Relaxed structures: ZnTe

Biaxial strain was applied to ZnTe in the (001) plane. Positive strain is tensile. The atoms and the rest of the lattice relaxed, so that the only stress is the imposed one.

ZnTe (F-43m), -1.5% biaxial strain in the (001) plane, relaxed in PBEsol (Quantum ESPRESSO):
{"group": "I-4m2", "cell": {"a": 4.224, "c": 6.17}, "sites": [["Te", "2d", 0, 0.5, 0.75], ["Zn", "2b", 0, 0, 0.5]]}

ZnTe (F-43m), +1.5% biaxial strain in the (001) plane, relaxed in PBEsol (Quantum ESPRESSO):
{"group": "I-4m2", "cell": {"a": 4.353, "c": 5.959}, "sites": [["Te", "2d", 0, 0.5, 0.75], ["Zn", "2b", 0, 0, 0.5]]}

ZnTe (F-43m), +1.5% biaxial strain in the (001) plane, relaxed in r2SCAN (GPAW):
{"group": "I-4m2", "cell": {"a": 4.376, "c": 5.998}, "sites": [["Te", "2d", 0, 0.5, 0.75], ["Zn", "2b", 0, 0, 0.5]]}

ZnTe (F-43m), +3% biaxial strain in the (001) plane, relaxed in PBEsol (Quantum ESPRESSO):
{"group": "I-4m2", "cell": {"a": 4.417, "c": 5.85}, "sites": [["Te", "2d", 0, 0.5, 0.75], ["Zn", "2b", 0, 0, 0.5]]}

ZnTe (F-43m), +3% biaxial strain in the (001) plane, relaxed in PBE (VASP):
{"group": "I-4m2", "cell": {"a": 4.501, "c": 5.979}, "sites": [["Te", "2d", 0, 0.5, 0.75], ["Zn", "2b", 0, 0, 0.5]]}

ZnTe (F-43m), +3% biaxial strain in the (001) plane, relaxed in r2SCAN (GPAW):
{"group": "I-4m2", "cell": {"a": 4.44, "c": 5.897}, "sites": [["Te", "2d", 0, 0.5, 0.75], ["Zn", "2b", 0, 0, 0.5]]}

ZnTe (F-43m), +3% biaxial strain in the (001) plane, other dimensions held, relaxed in PBEsol (Quantum ESPRESSO):
{"group": "I-4m2", "cell": {"a": 4.417, "c": 6.065}, "sites": [["Te", "2d", 0, 0.5, 0.75], ["Zn", "2b", 0, 0, 0.5]]}

ZnTe (F-43m), +3% biaxial strain in the (001) plane, other dimensions held, relaxed in PBE (VASP):
{"group": "I-4m2", "cell": {"a": 4.501, "c": 6.18}, "sites": [["Te", "2d", 0, 0.5, 0.75], ["Zn", "2b", 0, 0, 0.5]]}

ZnTe (F-43m), +3% biaxial strain in the (001) plane, other dimensions held, relaxed in r2SCAN (GPAW):
{"group": "I-4m2", "cell": {"a": 4.44, "c": 6.097}, "sites": [["Te", "2d", 0, 0.5, 0.75], ["Zn", "2b", 0, 0, 0.5]]}
